Relaxed structures: YbI2

Shear strain was applied to YbI2 between [001] and [100]. The strain is the decrease of the right angle between them, in hundredths of a radian. Only the atoms relaxed in the strained cells.

YbI2 (Pnnm), unstable to distortion according to a learned potential, relaxed in HSE06 (VASP):
{"group": "Pnnm", "cell": {"a": 7.135, "b": 7.523, "c": 4.609}, "sites": [["I", "4g", 0.2357, 0.8352, 0.5], ["Yb", "2a", 0, 0, 0]]}

YbI2 (Pnnm), unstable to distortion according to a learned potential, relaxed in PBEsol (VASP):
{"group": "Pnnm", "cell": {"a": 6.967, "b": 7.415, "c": 4.49}, "sites": [["I", "4g", 0.2459, 0.8411, 0.5], ["Yb", "2a", 0, 0, 0]]}

YbI2 (Pnnm), unstable to distortion according to a learned potential, relaxed in r2SCAN (VASP):
{"group": "Pnnm", "cell": {"a": 7.083, "b": 7.508, "c": 4.551}, "sites": [["I", "4g", 0.2402, 0.8366, 0.5], ["Yb", "2a", 0, 0, 0]]}

YbI2 (Pnnm), unstable to distortion according to a learned potential, relaxed in MS2 (VASP):
{"group": "Pnnm", "cell": {"a": 7.07, "b": 7.479, "c": 4.549}, "sites": [["I", "4g", 0.238, 0.8353, 0.5], ["Yb", "2a", 0, 0, 0]]}

YbI2 (Pnnm), +1.8% shear strain between [001] and [100], relaxed in HSE06 (VASP):
{"group": "P2_1/c", "cell": {"a": 4.609, "b": 7.524, "c": 8.425, "beta": 122.13}, "sites": [["I", "4e", 0.2689, 0.1644, 0.7638], ["Yb", "2a", 0, 0, 0]]}

YbI2 (Pnnm), +1.8% shear strain between [001] and [100], relaxed in PBEsol (VASP):
{"group": "P2_1/c", "cell": {"a": 4.49, "b": 7.415, "c": 8.221, "beta": 122.07}, "sites": [["I", "4e", 0.2596, 0.1588, 0.754], ["Yb", "2a", 0, 0, 0]]}

YbI2 (Pnnm), +1.8% shear strain between [001] and [100], relaxed in r2SCAN (VASP):
{"group": "P2_1/c", "cell": {"a": 4.552, "b": 7.508, "c": 8.351, "beta": 121.99}, "sites": [["I", "4e", 0.2649, 0.1633, 0.7597], ["Yb", "2a", 0, 0, 0]]}

YbI2 (Pnnm), +3.6% shear strain between [001] and [100], relaxed in HSE06 (VASP):
{"group": "P2_1/c", "cell": {"a": 4.61, "b": 7.524, "c": 8.356, "beta": 121.4}, "sites": [["I", "4e", 0.2735, 0.1641, 0.7634], ["Yb", "2a", 0, 0, 0]]}

YbI2 (Pnnm), +3.6% shear strain between [001] and [100], relaxed in PBEsol (VASP):
{"group": "P2_1/c", "cell": {"a": 4.491, "b": 7.415, "c": 8.153, "beta": 121.34}, "sites": [["I", "4e", 0.265, 0.1586, 0.7536], ["Yb", "2a", 0, 0, 0]]}

YbI2 (Pnnm), +3.6% shear strain between [001] and [100], relaxed in r2SCAN (VASP):
{"group": "P2_1/c", "cell": {"a": 4.552, "b": 7.508, "c": 8.282, "beta": 121.26}, "sites": [["I", "4e", 0.2696, 0.163, 0.7592], ["Yb", "2a", 0, 0, 0]]}

YbI2 (Pnnm), +5.4% shear strain between [001] and [100], relaxed in HSE06 (VASP):
{"group": "P2_1/c", "cell": {"a": 4.611, "b": 7.524, "c": 8.286, "beta": 120.66}, "sites": [["I", "4e", 0.2781, 0.1637, 0.7629], ["Yb", "2a", 0, 0, 0]]}

YbI2 (Pnnm), +5.4% shear strain between [001] and [100], relaxed in PBEsol (VASP):
{"group": "P2_1/c", "cell": {"a": 4.492, "b": 7.415, "c": 8.085, "beta": 120.6}, "sites": [["I", "4e", 0.2702, 0.1582, 0.753], ["Yb", "2a", 0, 0, 0]]}

YbI2 (Pnnm), +5.4% shear strain between [001] and [100], relaxed in r2SCAN (VASP):
{"group": "P2_1/c", "cell": {"a": 4.553, "b": 7.508, "c": 8.213, "beta": 120.52}, "sites": [["I", "4e", 0.274, 0.1623, 0.7584], ["Yb", "2a", 0, 0, 0]]}

YbI2 (Pnnm), +5.4% shear strain between [001] and [100], relaxed in MS2 (VASP):
{"group": "P2_1/c", "cell": {"a": 4.549, "b": 7.481, "c": 8.197, "beta": 120.56}, "sites": [["I", "4e", 0.2757, 0.1629, 0.76], ["Yb", "2a", 0, 0, 0]]}
